Relaxed structures: MgTi2O5

In MgTi2O5, one O atom in 30 (next to 2 Mg and 2 Ti) was replaced by C or Si. All runs used one cell of 48 atoms, in which the atoms and the lattice relaxed.

MgTi2O5 (Cmcm), relaxed in HISS:
{"group": "Cmcm", "cell": {"a": 3.705, "b": 9.664, "c": 9.967}, "sites": [["Mg", "4c", 0, 0.1945, 0.25], ["O", "4c", 0, 0.2154, 0.75], ["O", "8f", 0, 0.0459, 0.1119], ["O", "8f", 0, 0.3132, 0.0616], ["Ti", "8f", 0, 0.133, 0.567]]}

C substituting for O (next to 2 Mg and 2 Ti) in MgTi2O5 (Cmcm), 1 in 30, spin-polarized, relaxed in HSE06:
{"group": "Amm2", "cell": {"a": 10.109, "b": 11.174, "c": 9.707}, "sites": [["C", "2a", 0, 0, 0.125], ["Mg", "2a", 0, 0, 0.5232], ["Mg", "2b", 0.5, 0, 0.1365], ["Mg", "4d", 0, 0.1792, 0.0211], ["Mg", "4e", 0.5, 0.1661, 0.6397], ["O", "2b", 0.5, 0, 0.5531], ["O", "4c", 0.1429, 0, 0.3787], ["O", "4c", 0.1903, 0, 0.6478], ["O", "4c", 0.3156, 0, 0.0214], ["O", "4c", 0.37, 0, 0.2913], ["O", "4d", 0, 0.1636, 0.618], ["O", "4e", 0.5, 0.1677, 0.0485], ["O", "8f", 0.1396, 0.1685, 0.8789], ["O", "8f", 0.191, 0.1683, 0.1455], ["O", "8f", 0.3134, 0.1667, 0.5202], ["O", "8f", 0.3619, 0.1662, 0.7878], ["Ti", "4c", 0.1942, 0, 0.1989], ["Ti", "4c", 0.3192, 0, 0.4668], ["Ti", "8f", 0.1845, 0.1659, 0.7003], ["Ti", "8f", 0.3183, 0.1679, 0.9667]]}

C substituting for O (next to 2 Mg and 2 Ti) in MgTi2O5 (Cmcm), 1 in 30, spin-polarized, relaxed in PBEsol:
{"group": "Amm2", "cell": {"a": 10.093, "b": 11.196, "c": 9.717}, "sites": [["C", "2a", 0, 0, 0.1272], ["Mg", "2a", 0, 0, 0.5252], ["Mg", "2b", 0.5, 0, 0.1346], ["Mg", "4d", 0, 0.178, 0.0237], ["Mg", "4e", 0.5, 0.1664, 0.6377], ["O", "2b", 0.5, 0, 0.5526], ["O", "4c", 0.1416, 0, 0.3789], ["O", "4c", 0.1902, 0, 0.6478], ["O", "4c", 0.3153, 0, 0.0208], ["O", "4c", 0.3709, 0, 0.2911], ["O", "4d", 0, 0.1636, 0.6186], ["O", "4e", 0.5, 0.1675, 0.048], ["O", "8f", 0.1387, 0.1681, 0.8793], ["O", "8f", 0.1902, 0.1682, 0.1458], ["O", "8f", 0.3131, 0.1668, 0.52], ["O", "8f", 0.3627, 0.1663, 0.7872], ["Ti", "4c", 0.1942, 0, 0.199], ["Ti", "4c", 0.3186, 0, 0.4668], ["Ti", "8f", 0.1847, 0.1659, 0.7], ["Ti", "8f", 0.3176, 0.1677, 0.9665]]}

C substituting for O (next to 2 Mg and 2 Ti) in MgTi2O5 (Cmcm), 1 in 30, spin-polarized, relaxed in r2SCAN:
{"group": "Amm2", "cell": {"a": 10.116, "b": 11.214, "c": 9.729}, "sites": [["C", "2a", 0, 0, 0.1221], ["Mg", "2a", 0, 0, 0.5244], ["Mg", "2b", 0.5, 0, 0.1358], ["Mg", "4d", 0, 0.179, 0.0222], ["Mg", "4e", 0.5, 0.1662, 0.6388], ["O", "2b", 0.5, 0, 0.5538], ["O", "4c", 0.1417, 0, 0.3789], ["O", "4c", 0.1899, 0, 0.6478], ["O", "4c", 0.3158, 0, 0.021], ["O", "4c", 0.3704, 0, 0.2908], ["O", "4d", 0, 0.1635, 0.6173], ["O", "4e", 0.5, 0.1676, 0.0498], ["O", "8f", 0.1389, 0.1686, 0.8794], ["O", "8f", 0.1902, 0.1683, 0.146], ["O", "8f", 0.3138, 0.1667, 0.52], ["O", "8f", 0.3628, 0.1661, 0.7873], ["Ti", "4c", 0.1935, 0, 0.1991], ["Ti", "4c", 0.3193, 0, 0.467], ["Ti", "8f", 0.1843, 0.1659, 0.7002], ["Ti", "8f", 0.3184, 0.1677, 0.9667]]}

C substituting for O (next to 2 Mg and 2 Ti) in MgTi2O5 (Cmcm), 1 in 30, spin-polarized, relaxed in r2SCAN+rVV10:
{"group": "Amm2", "cell": {"a": 10.087, "b": 11.198, "c": 9.708}, "sites": [["C", "2a", 0, 0, 0.121], ["Mg", "2a", 0, 0, 0.5247], ["Mg", "2b", 0.5, 0, 0.1356], ["Mg", "4d", 0, 0.179, 0.0225], ["Mg", "4e", 0.5, 0.1663, 0.6386], ["O", "2b", 0.5, 0, 0.5542], ["O", "4c", 0.1413, 0, 0.3791], ["O", "4c", 0.19, 0, 0.6479], ["O", "4c", 0.3158, 0, 0.0207], ["O", "4c", 0.3706, 0, 0.2906], ["O", "4d", 0, 0.1634, 0.6171], ["O", "4e", 0.5, 0.1676, 0.0502], ["O", "8f", 0.1386, 0.1687, 0.8796], ["O", "8f", 0.1902, 0.1683, 0.1462], ["O", "8f", 0.3137, 0.1667, 0.5198], ["O", "8f", 0.3631, 0.166, 0.7871], ["Ti", "4c", 0.1935, 0, 0.1991], ["Ti", "4c", 0.3192, 0, 0.4671], ["Ti", "8f", 0.1844, 0.1659, 0.7002], ["Ti", "8f", 0.3183, 0.1677, 0.9668]]}

C substituting for O (next to 2 Mg and 2 Ti) in MgTi2O5 (Cmcm), 1 in 30, spin-polarized, relaxed in HISS:
{"group": "Amm2", "cell": {"a": 10.072, "b": 11.14, "c": 9.67}, "sites": [["C", "2a", 0, 0, 0.1247], ["Mg", "2a", 0, 0, 0.5226], ["Mg", "2b", 0.5, 0, 0.1372], ["Mg", "4d", 0, 0.1793, 0.0203], ["Mg", "4e", 0.5, 0.1661, 0.6404], ["O", "2b", 0.5, 0, 0.5528], ["O", "4c", 0.1433, 0, 0.3787], ["O", "4c", 0.1906, 0, 0.6476], ["O", "4c", 0.3153, 0, 0.0215], ["O", "4c", 0.3695, 0, 0.2913], ["O", "4d", 0, 0.1638, 0.6184], ["O", "4e", 0.5, 0.1677, 0.0482], ["O", "8f", 0.14, 0.1686, 0.8788], ["O", "8f", 0.1916, 0.1683, 0.1453], ["O", "8f", 0.3131, 0.1666, 0.5204], ["O", "8f", 0.3616, 0.1662, 0.7879], ["Ti", "4c", 0.1944, 0, 0.1987], ["Ti", "4c", 0.319, 0, 0.4671], ["Ti", "8f", 0.1847, 0.166, 0.7001], ["Ti", "8f", 0.3183, 0.1679, 0.967]]}

Si substituting for O (next to 2 Mg and 2 Ti) in MgTi2O5 (Cmcm), 1 in 30, spin-polarized, relaxed in HSE06:
{"group": "Amm2", "cell": {"a": 10.291, "b": 11.225, "c": 9.739}, "sites": [["Mg", "2a", 0, 0, 0.5276], ["Mg", "2b", 0.5, 0, 0.1386], ["Mg", "4d", 0, 0.2127, 0.9914], ["Mg", "4e", 0.5, 0.1646, 0.6427], ["O", "2b", 0.5, 0, 0.5551], ["O", "4c", 0.1455, 0, 0.3807], ["O", "4c", 0.1951, 0, 0.6484], ["O", "4c", 0.3224, 0, 0.0229], ["O", "4c", 0.3737, 0, 0.2963], ["O", "4d", 0, 0.16, 0.6222], ["O", "4e", 0.5, 0.1696, 0.0511], ["O", "8f", 0.1476, 0.1788, 0.8782], ["O", "8f", 0.2041, 0.1695, 0.1495], ["O", "8f", 0.3171, 0.1661, 0.5224], ["O", "8f", 0.3643, 0.1608, 0.7902], ["Si", "2a", 0, 0, 0.0741], ["Ti", "4c", 0.2056, 0, 0.2044], ["Ti", "4c", 0.321, 0, 0.4723], ["Ti", "8f", 0.1922, 0.1677, 0.7], ["Ti", "8f", 0.3221, 0.1674, 0.9696]]}

Si substituting for O (next to 2 Mg and 2 Ti) in MgTi2O5 (Cmcm), 1 in 30, spin-polarized, relaxed in PBEsol:
{"group": "Amm2", "cell": {"a": 10.221, "b": 11.264, "c": 9.746}, "sites": [["Mg", "2a", 0, 0, 0.5306], ["Mg", "2b", 0.5, 0, 0.1373], ["Mg", "4d", 0, 0.2148, 0.9966], ["Mg", "4e", 0.5, 0.165, 0.6401], ["O", "2b", 0.5, 0, 0.5528], ["O", "4c", 0.1423, 0, 0.3817], ["O", "4c", 0.1962, 0, 0.6483], ["O", "4c", 0.3208, 0, 0.0217], ["O", "4c", 0.3713, 0, 0.294], ["O", "4d", 0, 0.1577, 0.6259], ["O", "4e", 0.5, 0.1691, 0.0519], ["O", "8f", 0.1458, 0.1777, 0.8795], ["O", "8f", 0.1982, 0.1688, 0.1493], ["O", "8f", 0.3161, 0.1665, 0.5223], ["O", "8f", 0.3654, 0.1614, 0.7901], ["Si", "2a", 0, 0, 0.0603], ["Ti", "4c", 0.2025, 0, 0.2047], ["Ti", "4c", 0.319, 0, 0.4731], ["Ti", "8f", 0.1916, 0.1677, 0.7001], ["Ti", "8f", 0.3209, 0.1667, 0.9694]]}

Si substituting for O (next to 2 Mg and 2 Ti) in MgTi2O5 (Cmcm), 1 in 30, spin-polarized, relaxed in r2SCAN:
{"group": "Amm2", "cell": {"a": 10.279, "b": 11.271, "c": 9.762}, "sites": [["Mg", "2a", 0, 0, 0.5294], ["Mg", "2b", 0.5, 0, 0.1383], ["Mg", "4d", 0, 0.2136, 0.9933], ["Mg", "4e", 0.5, 0.1648, 0.6414], ["O", "2b", 0.5, 0, 0.5551], ["O", "4c", 0.1435, 0, 0.3815], ["O", "4c", 0.195, 0, 0.6485], ["O", "4c", 0.3222, 0, 0.022], ["O", "4c", 0.3727, 0, 0.2949], ["O", "4d", 0, 0.1592, 0.6231], ["O", "4e", 0.5, 0.1693, 0.0528], ["O", "8f", 0.1467, 0.1792, 0.8789], ["O", "8f", 0.2016, 0.1691, 0.1495], ["O", "8f", 0.3173, 0.1662, 0.5223], ["O", "8f", 0.3653, 0.1609, 0.7899], ["Si", "2a", 0, 0, 0.0669], ["Ti", "4c", 0.2035, 0, 0.2048], ["Ti", "4c", 0.3205, 0, 0.4727], ["Ti", "8f", 0.1916, 0.1678, 0.7], ["Ti", "8f", 0.3222, 0.167, 0.9695]]}

Si substituting for O (next to 2 Mg and 2 Ti) in MgTi2O5 (Cmcm), 1 in 30, spin-polarized, relaxed in r2SCAN+rVV10:
{"group": "Amm2", "cell": {"a": 10.237, "b": 11.261, "c": 9.74}, "sites": [["Mg", "2a", 0, 0, 0.5299], ["Mg", "2b", 0.5, 0, 0.1382], ["Mg", "4d", 0, 0.2144, 0.9945], ["Mg", "4e", 0.5, 0.1647, 0.6411], ["O", "2b", 0.5, 0, 0.555], ["O", "4c", 0.1426, 0, 0.3818], ["O", "4c", 0.1951, 0, 0.6489], ["O", "4c", 0.3219, 0, 0.0216], ["O", "4c", 0.3722, 0, 0.2942], ["O", "4d", 0, 0.1586, 0.624], ["O", "4e", 0.5, 0.1693, 0.0536], ["O", "8f", 0.1464, 0.1797, 0.8792], ["O", "8f", 0.2007, 0.1691, 0.1495], ["O", "8f", 0.3171, 0.1662, 0.5221], ["O", "8f", 0.3656, 0.1607, 0.7898], ["Si", "2a", 0, 0, 0.0624], ["Ti", "4c", 0.2023, 0, 0.2045], ["Ti", "4c", 0.3202, 0, 0.4726], ["Ti", "8f", 0.1916, 0.1677, 0.7001], ["Ti", "8f", 0.322, 0.167, 0.9696]]}

Si substituting for O (next to 2 Mg and 2 Ti) in MgTi2O5 (Cmcm), 1 in 30, spin-polarized, relaxed in HISS:
{"group": "Amm2", "cell": {"a": 10.265, "b": 11.187, "c": 9.704}, "sites": [["Mg", "2a", 0, 0, 0.5266], ["Mg", "2b", 0.5, 0, 0.1393], ["Mg", "4d", 0, 0.2125, 0.9903], ["Mg", "4e", 0.5, 0.1645, 0.6435], ["O", "2b", 0.5, 0, 0.5553], ["O", "4c", 0.1464, 0, 0.3807], ["O", "4c", 0.1949, 0, 0.6487], ["O", "4c", 0.3221, 0, 0.0233], ["O", "4c", 0.3741, 0, 0.2968], ["O", "4d", 0, 0.1606, 0.6223], ["O", "4e", 0.5, 0.1696, 0.0505], ["O", "8f", 0.148, 0.1789, 0.878], ["O", "8f", 0.2055, 0.1697, 0.1493], ["O", "8f", 0.3168, 0.166, 0.5224], ["O", "8f", 0.3639, 0.1608, 0.7903], ["Si", "2a", 0, 0, 0.0765], ["Ti", "4c", 0.2061, 0, 0.2036], ["Ti", "4c", 0.3212, 0, 0.472], ["Ti", "8f", 0.1923, 0.1675, 0.6999], ["Ti", "8f", 0.3222, 0.1677, 0.9698]]}
